Magnetic moments of SrTlVF6 (P-31c)

The starting structure is that of LiSrVF6 (P-31c), with Li replaced by Tl.

VASP relaxed the atoms and the lattice in PBE+U, with PBE PAW potentials (F, V_pv, Sr_sv, Tl_d), a 520 eV cutoff, Gaussian smearing of 0.05 eV, U = 3.25 eV on V d and 4×4×3 k-points along the computed cell's own vectors. r2SCAN was run once at that geometry, with no U, from the same starting spins. The spins are collinear and spin–orbit coupling is left out, so no moment has an orbital part. An atom's moment is the part within a sphere round it, so the atoms' moments needn't add up to the cell's. In a test, such moments on V to Ni lay typically 0.2 to 0.4 μB from measured ordered moments. In a test, a search of spin orders like the one below ended with antiparallel spins for three in four known antiferromagnets, and with parallel ones for seven in eight ferromagnets.

Computing times, on virtual CPUs of a shared Intel Xeon server
Method | k-points | Work | Runs | Total CPU time
PBE+U (VASP) | 4×4×3 | 1 cell of 18 atoms, relaxed | 4 | 46 min
r2SCAN (VASP) | 4×4×3 | 1 cell of 18 atoms, fixed geometry | 1 | 48 min
A total includes any relaxation, mostly from another method's geometry, and further runs for band edges, spin states, other properties or references, whose cells and meshes can differ.

The atoms moved far, or the cell changed much in shape, as it relaxed. So its bonds may not be those of the starting structure. The PBE+U formation energy is against the pure elements, each relaxed by the same method but with no U on V. It includes the fitted corrections of Wang et al. (2021) that the Materials Project uses: −0.462 eV for each F and −1.700 eV for each V. In a test on known compounds, such values lay typically 0.05 eV per atom from measured enthalpies, and over 0.18 in one case of ten. It doesn't show whether the crystal is stable against other compounds.

The crystal is trigonal (P-31c). Its 18-atom cell in extended XYZ format, in Å:
18
Lattice="6.1564 0 0 -3.0782 5.3316 0 0 0 9.6752" pbc="T T T"
F 4.055 0.476 6.096
F -0.977 4.856 3.58
F 3.717 3.274 6.096
F 2.439 3.274 8.417
F -0.639 2.058 3.58
F 0.639 2.058 1.258
F 1.462 1.582 6.096
F 4.694 1.582 8.417
F 1.616 3.75 3.58
F -1.616 3.75 1.258
F 2.101 0.476 8.417
F 0.977 4.856 1.258
V 3.078 1.777 7.256
V 0 3.554 2.419
Sr 0 0 4.838
Sr 0 0 0
Tl 0 3.554 7.256
Tl 3.078 1.777 2.419

Spin moments in μB, in the same order of atoms:
PBE+U: 0.00 0.00 0.00 0.00 0.00 0.00 0.00 0.00 0.00 0.00 0.00 0.00 1.89 1.89 0.00 0.00 0.00 0.00
r2SCAN: 0.00 0.00 0.00 0.00 0.00 0.00 0.00 0.00 0.00 0.00 0.00 0.00 1.89 1.89 0.00 0.00 0.00 0.00

Net spin moment of the 18-atom cell: PBE+U gives 4.00 μB, r2SCAN gives 4.00 μB
Formation energy: PBE+U gives −3.271 eV/atom
Volume: PBE+U gives 17.64 Å³ per atom

In PBE+U the state given has parallel spins, and a gap at the computed k-points. Its spins started with sizes of 3 μB on V. The crystal was first relaxed from a start with parallel spins, and one other pattern of signs was then tried at that geometry. The first state is the one given. The other had antiparallel spins that cancel, and lay within 1 meV per atom of V of it, above or below. So small a difference leaves the true order open. The relaxation kept the symmetry of the atoms and their starting spins. Any distortions of under 0.02 Å were then averaged out.